Relaxed structures: La2PbSnO6

In La2PbSnO6, one Pb atom in 4 was replaced by In or Sb. All runs used one cell of 40 atoms, in which the atoms and the lattice relaxed.

In substituting for Pb in La2PbSnO6 (R-3), 1 in 4, spin-polarized, relaxed in PBE (Quantum ESPRESSO):
{"group": "R-3", "cell": {"a": 12.384, "c": 14.746}, "sites": [["In", "3b", 0, 0, 0.5], ["La", "6c", 0, 0, 0.2237], ["La", "18f", 0.0029, 0.5011, 0.2243], ["O", "18f", 0.0034, 0.1364, 0.9127], ["O", "18f", 0.0062, 0.6393, 0.915], ["O", "18f", 0.0308, 0.2037, 0.245], ["O", "18f", 0.037, 0.8459, 0.4218], ["Pb", "9d", 0, 0.5, 0.5], ["Sn", "3a", 0, 0, 0], ["Sn", "9e", 0, 0.5, 0]]}
